Relaxed structures: Ba2SrCu3As3

The Sr and Ba atoms of Ba2SrCu3As3 were arranged in different patterns on the sites that they share. All patterns used one cell of 18 atoms with 6 of these sites, and the atoms and the lattice relaxed.

Ba2SrCu3As3 (R32), R32 order with 67% unlike pairs, relaxed in r2SCAN:
{"group": "R32", "cell": {"a": 7.417, "c": 13.727}, "sites": [["As", "9e", 0, 0.6641, 0.5], ["Ba", "6c", 0, 0, 0.3342], ["Cu", "9e", 0, 0.3348, 0.5], ["Sr", "3a", 0, 0, 0]]}

Ba2SrCu3As3 (R32), R32 order with 67% unlike pairs, relaxed in PBEsol:
{"group": "R32", "cell": {"a": 7.331, "c": 13.549}, "sites": [["As", "9e", 0, 0.6644, 0.5], ["Ba", "6c", 0, 0, 0.334], ["Cu", "9e", 0, 0.3344, 0.5], ["Sr", "3a", 0, 0, 0]]}

Ba2SrCu3As3 (R32), R32 order with 67% unlike pairs, relaxed in r2SCAN+SOC:
{"group": "R32", "cell": {"a": 7.415, "c": 13.728}, "sites": [["As", "9e", 0, 0.6641, 0.5], ["Ba", "6c", 0, 0, 0.3342], ["Cu", "9e", 0, 0.3348, 0.5], ["Sr", "3a", 0, 0, 0]]}

Ba2SrCu3As3 (R32), R32 order with 58% unlike pairs, relaxed in r2SCAN:
{"group": "R32", "cell": {"a": 7.417, "c": 27.445}, "sites": [["As", "9d", 0, 0.3356, 0], ["As", "9e", 0, 0.328, 0.5], ["Ba", "6c", 0, 0, 0.0834], ["Ba", "6c", 0, 0, 0.2495], ["Cu", "9d", 0, 0.6654, 0], ["Cu", "9e", 0, 0.6698, 0.5], ["Sr", "6c", 0, 0, 0.4162]]}

Ba2SrCu3As3 (R32), R32 order with 58% unlike pairs, relaxed in PBEsol:
{"group": "R32", "cell": {"a": 7.33, "c": 27.096}, "sites": [["As", "9d", 0, 0.3284, 0], ["As", "9e", 0, 0.3354, 0.5], ["Ba", "6c", 0, 0, 0.2504], ["Ba", "6c", 0, 0, 0.4166], ["Cu", "9d", 0, 0.6687, 0], ["Cu", "9e", 0, 0.6657, 0.5], ["Sr", "6c", 0, 0, 0.0837]]}

Ba2SrCu3As3 (R32), R32 order with 58% unlike pairs, relaxed in r2SCAN+SOC:
{"group": "R32", "cell": {"a": 7.415, "c": 27.448}, "sites": [["As", "9d", 0, 0.328, 0], ["As", "9e", 0, 0.3356, 0.5], ["Ba", "6c", 0, 0, 0.2505], ["Ba", "6c", 0, 0, 0.4166], ["Cu", "9d", 0, 0.6698, 0], ["Cu", "9e", 0, 0.6654, 0.5], ["Sr", "6c", 0, 0, 0.0838]]}

Ba2SrCu3As3 (R32), R32 order with 42% unlike pairs, relaxed in r2SCAN:
{"group": "R32", "cell": {"a": 7.412, "c": 27.434}, "sites": [["As", "18f", 0.0001, 0.336, 0.4185], ["Ba", "3a", 0, 0, 0], ["Ba", "3b", 0, 0, 0.5], ["Ba", "6c", 0, 0, 0.3337], ["Cu", "18f", 0.0001, 0.6654, 0.4195], ["Sr", "6c", 0, 0, 0.1667]]}

Ba2SrCu3As3 (R32), R32 order with 42% unlike pairs, relaxed in PBEsol:
{"group": "R32", "cell": {"a": 7.328, "c": 27.074}, "sites": [["As", "18f", 0.0001, 0.3358, 0.9184], ["Ba", "3a", 0, 0, 0], ["Ba", "3b", 0, 0, 0.5], ["Ba", "6c", 0, 0, 0.1663], ["Cu", "18f", 0, 0.6658, 0.9195], ["Sr", "6c", 0, 0, 0.3333]]}

Ba2SrCu3As3 (R32), R32 order with 42% unlike pairs, relaxed in r2SCAN+SOC:
{"group": "R32", "cell": {"a": 7.411, "c": 27.436}, "sites": [["As", "18f", 0.0001, 0.336, 0.4185], ["Ba", "3a", 0, 0, 0], ["Ba", "3b", 0, 0, 0.5], ["Ba", "6c", 0, 0, 0.3337], ["Cu", "18f", 0.0001, 0.6654, 0.4195], ["Sr", "6c", 0, 0, 0.1667]]}
